Hexagonal WMo3Se4Te4 from first principles

The starting structure is that of MoTe2 (P6_3/mmc), with 1/4 of the Mo replaced by W and 1/2 of the Te replaced by Se in one ordered arrangement.

VASP relaxed the cell in rev-vdW-DF2, with PBE PAW potentials (Se, Mo_sv, Te, W_sv), a 450 eV cutoff, Gaussian smearing of 0.02 eV.

Computing times, on virtual CPUs of a shared server
Method | k-points | One run
rev-vdW-DF2 (VASP) | 9×9×1 | 11 min on 4 CPUs
r2SCAN+rVV10 (VASP) | 9×9×1 | 31 min on 2 CPUs
One run is the wall time to compute the 12-atom cell from scratch, at fixed geometry with those k-points, plus any analysis of its bands, orbitals and charges, which differs between methods.

Property | rev-vdW-DF2
Formation energy (eV/atom) | −0.391
Bulk modulus (GPa) | 45
Shear modulus (GPa) | 33

At 0 K, rev-vdW-DF2 finds no imaginary vibration at the zone centre.

The crystal is hexagonal (P-6m2). Its primitive cell in POSCAR format:
WMo3Se4Te4
1.0
3.4186 0 0
-1.7093 2.9606 0
0 0 27.0807
Se Mo Te W
4 3 4 1
Direct
0 0 0.1893
0.3333 0.6667 0.4395
0.3333 0.6667 0.5605
0 0 0.8107
0.3333 0.6667 0.2493
0 0 0.5
0.3333 0.6667 0.7507
0.3333 0.6667 0.9309
0.3333 0.6667 0.0691
0 0 0.3184
0 0 0.6816
0 0 0